Relaxed structures: BaSnF4

One point defect at a time was put into a sheet of BaSnF4: Sn vacancy; Ba vacancy. The perfect cell has 24 atoms. Its lattice was held, and the atoms relaxed.

A sheet of BaSnF4, relaxed in PBEsol (GPAW):
24
Lattice="-4.3305 4.3305 0 -4.3305 -4.3305 0 0 0 21.2226" pbc="T T F"
Sn -4.331 -2.165 6.482
Sn -4.331 2.165 6.482
F -2.165 -2.165 7.127
F -4.331 0 7.127
F 0 0 7.127
F -2.165 2.165 7.127
F -4.331 -2.165 8.562
F -4.331 2.165 8.562
Ba -6.496 0 9.132
Ba -2.165 0 9.132
F -2.165 -2.165 10.611
F -4.331 0 10.611
F 0 0 10.611
F -2.165 2.165 10.611
Ba -4.331 -2.165 12.09
Ba -4.331 2.165 12.09
F -6.496 0 12.66
F -2.165 0 12.66
F -2.165 -2.165 14.095
F -4.331 0 14.095
F 0 0 14.095
F -2.165 2.165 14.095
Sn -6.496 0 14.74
Sn -2.165 0 14.74

A neutral Sn vacancy in a sheet of BaSnF4, 24-atom cell, relaxed in PBEsol (GPAW):
23
Lattice="-4.3305 4.3305 0 -4.3305 -4.3305 0 0 0 21.2226" pbc="T T F"
Sn -4.331 -2.165 6.462
Sn -4.331 2.165 6.462
F -2.165 -2.165 7.102
F -4.33 0 7.102
F 0 0 7.102
F -2.165 2.165 7.102
F -4.331 -2.165 8.548
F -4.331 2.165 8.548
Ba -2.165 0 8.977
Ba -6.496 0 9.254
F -2.165 -2.066 10.561
F -4.232 0 10.561
F -0.099 0 10.561
F -2.165 2.066 10.561
Ba -4.331 -2.165 11.982
Ba -4.331 2.165 11.982
F -6.496 0 12.158
F -2.165 0 12.451
Sn -2.165 0 14.407
F -2.165 -1.929 14.505
F -4.094 0 14.505
F -0.236 0 14.505
F -2.165 1.929 14.505

A neutral Ba vacancy in a sheet of BaSnF4, 24-atom cell, relaxed in PBEsol (GPAW):
23
Lattice="-4.3305 4.3305 0 -4.3305 -4.3305 0 0 0 21.2226" pbc="T T F"
Sn -4.331 -2.165 6.111
Sn -4.331 2.165 6.094
F -4.331 -4.328 6.531
F -6.494 -2.165 6.531
F -2.167 -2.165 6.531
F -4.331 -0.002 6.531
F -4.331 -2.165 8.128
F -4.331 2.165 8.104
Ba -6.496 0 9.011
Ba -2.165 0 9.011
F -4.331 0.141 10.301
F -6.355 2.165 10.301
F -2.306 2.165 10.301
F -4.331 4.19 10.301
Ba -4.331 2.165 11.763
F -6.496 0 13.099
F -2.165 0 13.099
Sn -6.496 0 15.064
Sn -2.165 0 15.064
F -4.331 0.043 15.174
F -6.453 2.165 15.174
F -2.208 2.165 15.174
F -4.331 4.288 15.174
